Relaxed structures: Sr2LiAuIn4

In Sr2LiAuIn4, every Sr atom was replaced by Ca, Ba or La. Each began in the structure of Sr2LiAuIn4, and the atoms and the lattice relaxed within its symmetry.

Sr2LiAuIn4 (Amm2), relaxed in HSE06:
{"group": "Amm2", "cell": {"a": 7.757, "b": 4.764, "c": 11.358}, "sites": [["Au", "2b", 0.5, 0, 0.8501], ["In", "4c", 0.1939, 0, 0.7028], ["In", "4c", 0.3038, 0, 0.4184], ["Li", "2a", 0, 0, 0.2778], ["Sr", "2a", 0, 0, 0.991], ["Sr", "2b", 0.5, 0, 0.1337]]}

Ca2LiAuIn4 (Amm2), relaxed in PBEsol:
{"group": "Amm2", "cell": {"a": 7.503, "b": 4.614, "c": 10.725}, "sites": [["Au", "2b", 0.5, 0, 0.8536], ["Ca", "2a", 0, 0, 0.9856], ["Ca", "2b", 0.5, 0, 0.1392], ["In", "4c", 0.1954, 0, 0.6969], ["In", "4c", 0.2988, 0, 0.4249], ["Li", "2a", 0, 0, 0.2729]]}

Ca2LiAuIn4 (Amm2), relaxed in HSE06:
{"group": "Amm2", "cell": {"a": 7.585, "b": 4.665, "c": 10.915}, "sites": [["Au", "2b", 0.5, 0, 0.853], ["Ca", "2a", 0, 0, 0.9868], ["Ca", "2b", 0.5, 0, 0.1378], ["In", "4c", 0.1953, 0, 0.6978], ["In", "4c", 0.2997, 0, 0.4239], ["Li", "2a", 0, 0, 0.274]]}

Ba2LiAuIn4 (Amm2), relaxed in PBEsol:
{"group": "Amm2", "cell": {"a": 8.037, "b": 4.541, "c": 12.249}, "sites": [["Au", "2b", 0.5, 0, 0.8342], ["Ba", "2a", 0, 0, 0.016], ["Ba", "2b", 0.5, 0, 0.1096], ["In", "4c", 0.1918, 0, 0.7247], ["In", "4c", 0.3067, 0, 0.3959], ["Li", "2a", 0, 0, 0.2939]]}

Ba2LiAuIn4 (Amm2), relaxed in HSE06:
{"group": "Amm2", "cell": {"a": 8.147, "b": 4.613, "c": 12.488}, "sites": [["Au", "2b", 0.5, 0, 0.833], ["Ba", "2a", 0, 0, 0.0183], ["Ba", "2b", 0.5, 0, 0.1069], ["In", "4c", 0.1907, 0, 0.7285], ["In", "4c", 0.3078, 0, 0.3916], ["Li", "2a", 0, 0, 0.2965]]}

La2LiAuIn4 (Amm2), relaxed in PBEsol:
{"group": "Amm2", "cell": {"a": 7.259, "b": 4.814, "c": 11.03}, "sites": [["Au", "2b", 0.5, 0, 0.8625], ["In", "4c", 0.1974, 0, 0.6903], ["In", "4c", 0.2974, 0, 0.4328], ["La", "2a", 0, 0, 0.971], ["La", "2b", 0.5, 0, 0.1533], ["Li", "2a", 0, 0, 0.262]]}

La2LiAuIn4 (Amm2), relaxed in HSE06:
{"group": "Amm2", "cell": {"a": 7.314, "b": 4.878, "c": 11.194}, "sites": [["Au", "2b", 0.5, 0, 0.8611], ["In", "4c", 0.1968, 0, 0.6895], ["In", "4c", 0.2986, 0, 0.4345], ["La", "2a", 0, 0, 0.9697], ["La", "2b", 0.5, 0, 0.1542], ["Li", "2a", 0, 0, 0.262]]}

Ca2LiAuIn4 (Amm2), held on the lattice of Sr2LiAuIn4, relaxed in r2SCAN:
{"group": "Amm2", "cell": {"a": 7.711, "b": 4.791, "c": 11.247}, "sites": [["Au", "2b", 0.5, 0, 0.8547], ["Ca", "2a", 0, 0, 0.9836], ["Ca", "2b", 0.5, 0, 0.1391], ["In", "4c", 0.1968, 0, 0.6974], ["In", "4c", 0.3031, 0, 0.4247], ["Li", "2a", 0, 0, 0.2733]]}

Ca2LiAuIn4 (Amm2), held on the lattice of Sr2LiAuIn4, relaxed in PBEsol:
{"group": "Amm2", "cell": {"a": 7.643, "b": 4.742, "c": 11.078}, "sites": [["Au", "2b", 0.5, 0, 0.854], ["Ca", "2a", 0, 0, 0.9841], ["Ca", "2b", 0.5, 0, 0.1391], ["In", "4c", 0.1972, 0, 0.6975], ["In", "4c", 0.3019, 0, 0.4248], ["Li", "2a", 0, 0, 0.2731]]}

Ca2LiAuIn4 (Amm2), held on the lattice of Sr2LiAuIn4, relaxed in HSE06:
{"group": "Amm2", "cell": {"a": 7.759, "b": 4.763, "c": 11.358}, "sites": [["Au", "2b", 0.5, 0, 0.8531], ["Ca", "2a", 0, 0, 0.9873], ["Ca", "2b", 0.5, 0, 0.1364], ["In", "4c", 0.1964, 0, 0.6992], ["In", "4c", 0.3027, 0, 0.4223], ["Li", "2a", 0, 0, 0.2751]]}
